Relaxed structures: MoSeTe

The Se and Te atoms of MoSeTe were arranged in different patterns on the sites that they share. All patterns used one cell of 12 atoms with 8 of these sites, and the atoms and the lattice relaxed.

MoSeTe (P-6m2), P-6m2 order with 0% unlike pairs, relaxed in PBE+D3(BJ) (VASP):
{"group": "P-6m2", "cell": {"a": 3.384, "c": 13.205}, "sites": [["Mo", "1a", 0, 0, 0], ["Mo", "1d", "1/3", "2/3", 0.5], ["Se", "2g", 0, 0, 0.3758], ["Te", "2h", "1/3", "2/3", 0.141]]}

MoSeTe (P-6m2), P-6m2 order with 7% unlike pairs, relaxed in PBE+D3(BJ) (VASP):
{"group": "P-6m2", "cell": {"a": 3.385, "c": 26.405}, "sites": [["Mo", "1c", "1/3", "2/3", 0], ["Mo", "1d", "1/3", "2/3", 0.5], ["Mo", "2g", 0, 0, 0.2509], ["Se", "2g", 0, 0, 0.0621], ["Se", "2h", "1/3", "2/3", 0.3125], ["Te", "2g", 0, 0, 0.4295], ["Te", "2h", "1/3", "2/3", 0.18]]}
